Relaxed structures: Hf2MoWO10

One point defect at a time was put into Hf2MoWO10: O vacancy (site 7 of 8); Hf vacancy (site 1 of 2). The perfect cell has 28 atoms. Its lattice was held, and the atoms relaxed.

A neutral O vacancy (site 7 of 8) in Hf2MoWO10 (Cm), 28-atom cell, relaxed in PBEsol:
27
Lattice="-1.3894 3.7715 6.35 -1.3894 -3.7715 6.35 7.7851 0 0.5299" pbc="T T T"
W 0.917 0 1.119
O 2.896 0 1.053
O 6.788 0 1.299
Mo 4.813 0 1.702
O 4.868 0 3.446
O 1.794 -1.8 4.756
O 1.794 1.8 4.756
O 5.914 -1.874 5.082
O 5.914 1.874 5.082
Hf 1.645 0 5.485
Hf 5.538 0 5.532
O -0.355 0 5.933
O 3.601 0 6.075
O 1.506 0 7.597
Mo -0.558 0 7.901
O 5.354 0 7.919
O 3.405 -1.892 7.969
O 3.405 1.892 7.969
O -0.533 -2.046 8.06
W 3.406 0 8.091
O -0.533 2.046 8.06
O -0.489 0 9.626
O 3.229 0 9.859
Hf 0.353 0 11.535
Hf 4.073 0 11.742
O -1.69 0 12.009
O 2.182 0 12.339

A neutral Hf vacancy (site 1 of 2) in Hf2MoWO10 (Cm), 28-atom cell, relaxed in PBEsol:
27
Lattice="-1.3894 3.7715 6.35 -1.3894 -3.7715 6.35 7.7851 0 0.5299" pbc="T T T"
O 2.825 0 1.388
O 6.721 0 1.541
W 0.699 0 1.589
Mo 4.64 0 1.853
O 0.541 0 3.285
O 4.723 0 3.582
O 5.885 -1.875 5.229
O 5.885 1.875 5.229
Hf 5.478 0 5.577
O -0.169 0 5.761
O 3.565 0 6.158
Mo -0.151 0 7.478
O -0.465 -1.839 7.773
O 5.472 0 7.824
O -0.465 1.839 7.773
O 1.572 0 7.876
O 3.412 -1.919 8.052
W 3.623 0 8.056
O 3.412 1.919 8.052
O -0.401 0 9.776
O 3.61 0 9.865
O 0.306 -1.206 10.275
O 0.306 1.206 10.275
Hf 0.194 0 11.855
Hf 4.097 0 11.897
O -1.74 0 12.23
O 2.109 0 12.474
